Relaxed structures: Sc2AlN3

In strained Sc2AlN3, one Al atom in 5 was replaced by Ti, Ge or Hg. All runs used one cell of 30 atoms, in which the atoms and the lattice normal to the strained plane relaxed.

Sc2AlN3 (Immm), under -1.5% of biaxial strain in the (001) plane ({110} on the underlying cubic axes), relaxed in PBEsol (Quantum ESPRESSO):
{"group": "Immm", "cell": {"a": 3.015, "b": 4.353, "c": 9.207}, "sites": [["Al", "2a", 0, 0, 0], ["N", "2d", 0, 0.5, 0], ["N", "4j", 0, 0.5, 0.344], ["Sc", "4i", 0, 0, 0.3339]]}

Ti substituting for Al in Sc2AlN3 (Immm), under -1.5% of biaxial strain in the (001) plane ({110} on the underlying cubic axes), 1 in 5, relaxed in PBEsol (Quantum ESPRESSO):
{"group": "C2/m", "cell": {"a": 10.037, "b": 9.238, "c": 7.437, "beta": 118.47}, "sites": [["Al", "4i", 0.0969, 0.5, 0.3959], ["Al", "4i", 0.2016, 0, 0.798], ["N", "2c", 0, 0, 0.5], ["N", "4h", 0, 0.3459, 0.5], ["N", "4i", 0.1014, 0.5, 0.9012], ["N", "4i", 0.1953, 0, 0.2939], ["N", "8j", 0.1006, 0.1573, 0.8991], ["N", "8j", 0.1996, 0.3453, 0.3008], ["Sc", "4g", 0, 0.335, 0], ["Sc", "8j", 0.0999, 0.1668, 0.4007], ["Sc", "8j", 0.2002, 0.334, 0.7999], ["Ti", "2a", 0, 0, 0]]}

Ge substituting for Al in Sc2AlN3 (Immm), under -1.5% of biaxial strain in the (001) plane ({110} on the underlying cubic axes), 1 in 5, relaxed in PBEsol (Quantum ESPRESSO):
{"group": "C2/m", "cell": {"a": 10.037, "b": 9.223, "c": 7.437, "beta": 118.47}, "sites": [["Al", "4i", 0.0963, 0.5, 0.3946], ["Al", "4i", 0.2006, 0, 0.7969], ["Ge", "2a", 0, 0, 0], ["N", "2c", 0, 0, 0.5], ["N", "4h", 0, 0.345, 0.5], ["N", "4i", 0.0989, 0.5, 0.8983], ["N", "4i", 0.1983, 0, 0.2964], ["N", "8j", 0.0998, 0.1533, 0.9006], ["N", "8j", 0.2002, 0.345, 0.2999], ["Sc", "4g", 0, 0.3354, 0], ["Sc", "8j", 0.1011, 0.1663, 0.4021], ["Sc", "8j", 0.199, 0.3338, 0.7987]]}

Hg substituting for Al in Sc2AlN3 (Immm), under -1.5% of biaxial strain in the (001) plane ({110} on the underlying cubic axes), 1 in 5, spin-polarized, relaxed in PBEsol (Quantum ESPRESSO):
{"group": "C2/m", "cell": {"a": 10.037, "b": 9.329, "c": 7.437, "beta": 118.47}, "sites": [["Al", "4i", 0.0949, 0.5, 0.3942], ["Al", "4i", 0.2057, 0, 0.799], ["Hg", "2a", 0, 0, 0], ["N", "2c", 0, 0, 0.5], ["N", "4h", 0, 0.3404, 0.5], ["N", "4i", 0.1012, 0.5, 0.9016], ["N", "4i", 0.2247, 0, 0.3401], ["N", "8j", 0.108, 0.1646, 0.8904], ["N", "8j", 0.1967, 0.3409, 0.2954], ["Sc", "4g", 0, 0.3346, 0], ["Sc", "8j", 0.1004, 0.1657, 0.4019], ["Sc", "8j", 0.2001, 0.3363, 0.7956]]}
